Relaxed structures: In3Cu5O4

Biaxial strain was applied to In3Cu5O4 in the (100) plane. Positive strain is tensile. Indices refer to the conventional cell of the ordered crystal (C2). The atoms and the rest of the lattice relaxed, so that the only stress is the imposed one.

In3Cu5O4 (C2), relaxed in PBE (GPAW):
{"group": "C2", "cell": {"a": 6.285, "b": 7.398, "c": 9.219, "beta": 97.01}, "sites": [["Cu", "2a", 0, 0.8476, 0], ["Cu", "2b", 0, 0.1823, 0.5], ["Cu", "2b", 0, 0.6822, 0.5], ["Cu", "4c", 0.2145, 0.0057, 0.2709], ["In", "2a", 0, 0.2367, 0], ["In", "4c", 0.2069, 0.5111, 0.2512], ["O", "4c", 0.2143, 0.804, 0.1545], ["O", "4c", 0.2309, 0.2048, 0.3944]]}

In3Cu5O4 (C2), +0.75% biaxial strain in the (100) plane, relaxed in PBE (GPAW):
{"group": "C2", "cell": {"a": 6.219, "b": 7.453, "c": 9.287, "beta": 97.2}, "sites": [["Cu", "2a", 0, 0.8467, 0], ["Cu", "2b", 0, 0.1821, 0.5], ["Cu", "2b", 0, 0.6822, 0.5], ["Cu", "4c", 0.2137, 0.0053, 0.2708], ["In", "2a", 0, 0.2356, 0], ["In", "4c", 0.2063, 0.5127, 0.2512], ["O", "4c", 0.2135, 0.8044, 0.1559], ["O", "4c", 0.2296, 0.2042, 0.3922]]}

In3Cu5O4 (C2), +1.5% biaxial strain in the (100) plane, relaxed in PBE (GPAW):
{"group": "C2", "cell": {"a": 6.156, "b": 7.509, "c": 9.356, "beta": 97.39}, "sites": [["Cu", "2a", 0, 0.8459, 0], ["Cu", "2b", 0, 0.1817, 0.5], ["Cu", "2b", 0, 0.682, 0.5], ["Cu", "4c", 0.2129, 0.0049, 0.2709], ["In", "2a", 0, 0.2347, 0], ["In", "4c", 0.2056, 0.5147, 0.2512], ["O", "4c", 0.2125, 0.8049, 0.1572], ["O", "4c", 0.2284, 0.2034, 0.3903]]}

In3Cu5O4 (C2), +2.25% biaxial strain in the (100) plane, relaxed in PBE (GPAW):
{"group": "C2", "cell": {"a": 6.099, "b": 7.564, "c": 9.425, "beta": 97.59}, "sites": [["Cu", "2a", 0, 0.8451, 0], ["Cu", "2b", 0, 0.1811, 0.5], ["Cu", "2b", 0, 0.6815, 0.5], ["Cu", "4c", 0.212, 0.0044, 0.2709], ["In", "2a", 0, 0.2339, 0], ["In", "4c", 0.2047, 0.517, 0.2512], ["O", "4c", 0.2115, 0.8055, 0.1583], ["O", "4c", 0.2271, 0.2023, 0.3887]]}

In3Cu5O4 (C2), +2.25% biaxial strain in the (100) plane, other dimensions held, relaxed in PBE (GPAW):
{"group": "C2", "cell": {"a": 6.288, "b": 7.564, "c": 9.426, "beta": 97.17}, "sites": [["Cu", "2a", 0, 0.8453, 0], ["Cu", "2b", 0, 0.1759, 0.5], ["Cu", "2b", 0, 0.6762, 0.5], ["Cu", "4c", 0.2131, 0.0041, 0.2716], ["In", "2a", 0, 0.2387, 0], ["In", "4c", 0.2059, 0.5229, 0.2527], ["O", "4c", 0.2116, 0.8091, 0.1538], ["O", "4c", 0.2302, 0.1958, 0.3957]]}
